Relaxed structures: V3Cr

In V3Cr, every Cr atom was replaced by Mn or Re. Each began in the structure of V3Cr, and the atoms and the lattice relaxed within its symmetry.

V3Cr (P4/mmm), relaxed in LDA (VASP):
{"group": "P4/mmm", "cell": {"a": 2.883, "c": 5.814}, "sites": [["Cr", "1b", 0, 0, 0.5], ["V", "1a", 0, 0, 0], ["V", "2h", 0.5, 0.5, 0.2582]]}

V3Cr (P4/mmm), relaxed in mBEEF (VASP):
{"group": "P4/mmm", "cell": {"a": 2.895, "c": 5.952}, "sites": [["Cr", "1b", 0, 0, 0.5], ["V", "1a", 0, 0, 0], ["V", "2h", 0.5, 0.5, 0.2591]]}

V3Mn (P4/mmm), relaxed in PBEsol (our DFT code):
{"group": "P4/mmm", "cell": {"a": 2.876, "c": 5.863}, "sites": [["Mn", "1b", 0, 0, 0.5], ["V", "1a", 0, 0, 0], ["V", "2h", 0.5, 0.5, 0.2593]]}

V3Mn (P4/mmm), relaxed in LDA (VASP):
{"group": "P4/mmm", "cell": {"a": 2.854, "c": 5.796}, "sites": [["Mn", "1b", 0, 0, 0.5], ["V", "1a", 0, 0, 0], ["V", "2h", 0.5, 0.5, 0.2586]]}

V3Mn (P4/mmm), relaxed in mBEEF (VASP):
{"group": "P4/mmm", "cell": {"a": 2.876, "c": 5.927}, "sites": [["Mn", "1b", 0, 0, 0.5], ["V", "1a", 0, 0, 0], ["V", "2h", 0.5, 0.5, 0.2604]]}

V3Mn (P4/mmm), relaxed in HSE06 (our DFT code):
{"group": "P4/mmm", "cell": {"a": 2.868, "c": 5.943}, "sites": [["Mn", "1b", 0, 0, 0.5], ["V", "1a", 0, 0, 0], ["V", "2h", 0.5, 0.5, 0.2642]]}

V3Re (P4/mmm), relaxed in r2SCAN (our DFT code):
{"group": "P4/mmm", "cell": {"a": 2.992, "c": 6.019}, "sites": [["Re", "1b", 0, 0, 0.5], ["V", "1a", 0, 0, 0], ["V", "2h", 0.5, 0.5, 0.2493]]}

V3Re (P4/mmm), relaxed in PBEsol (our DFT code):
{"group": "P4/mmm", "cell": {"a": 2.974, "c": 5.974}, "sites": [["Re", "1b", 0, 0, 0.5], ["V", "1a", 0, 0, 0], ["V", "2h", 0.5, 0.5, 0.2479]]}

V3Re (P4/mmm), relaxed in mBEEF (VASP):
{"group": "P4/mmm", "cell": {"a": 2.99, "c": 5.987}, "sites": [["Re", "1b", 0, 0, 0.5], ["V", "1a", 0, 0, 0], ["V", "2h", 0.5, 0.5, 0.2504]]}

V3Re (P4/mmm), relaxed in HSE06 (our DFT code):
{"group": "P4/mmm", "cell": {"a": 2.975, "c": 5.997}, "sites": [["Re", "1b", 0, 0, 0.5], ["V", "1a", 0, 0, 0], ["V", "2h", 0.5, 0.5, 0.2492]]}
